LaPt4Zn2Al (R-3m)

The starting structure is a calculated one from the Alexandria database (agm004790509).

We optimised the atoms and lattice with plane-wave r2SCAN in our DFT code, keeping the symmetry. For comparison we relaxed it with PBEsol (our DFT code) and the machine-learned potential PET-MAD-S 1.6.

Computing times, on virtual CPUs of a shared Intel Xeon server
Method | k-points | One run
r2SCAN (our DFT code) | 10×10×10 | 2.6 min on 1 CPU
r2SCAN (VASP) | 10×10×10 | not given
PBEsol (our DFT code) | 10×10×10 | 2.5 min on 1 CPU
HSE06 (our DFT code) | 10×10×10 | 86 s on 16 CPUs
PET-MAD-S 1.6 | n/a | under 1 s on 1 CPU
One run is the wall time to compute the 8-atom cell from scratch, at fixed geometry with those k-points, plus any analysis of its bands, orbitals and charges, which differs between methods.

The density of states is a broadened average over interpolated bands, and can be 20% or more from the value at the Fermi level itself.

data_LaPt4Zn2Al
_symmetry_space_group_name_H-M 'R-3m'
_symmetry_Int_Tables_number 166
_cell_length_a 4.294
_cell_length_b 4.294
_cell_length_c 26.27
_cell_angle_alpha 90
_cell_angle_beta 90
_cell_angle_gamma 120
loop_
_atom_site_label
_atom_site_fract_x
_atom_site_fract_y
_atom_site_fract_z
Al1 0 0 0.5
Zn1 0 0 0.24
La1 0 0 0
Pt1 0 0 0.1352
Pt2 0 0 0.4055

Property | r2SCAN | PBEsol | PET-MAD-S 1.6
Formation energy (eV/atom) | −0.901 | −0.800 | −0.917
Volume per atom (Å³) | 17.48 | 17.10 | 17.31
Bulk modulus (GPa) | n/a | 138 | 126
Density of states at E_F (states/eV per atom) | 0.42 | 0.45 | n/a
Shear modulus (GPa) | n/a | 37 | 47
Debye temperature from elasticity (K) | n/a | 219 | 246
Highest phonon at Γ (cm⁻¹) | n/a | 365 | 360

It has no band gap in r2SCAN. It has none in HSE06 either.

At 0 K, PBEsol finds no imaginary vibration at the zone centre.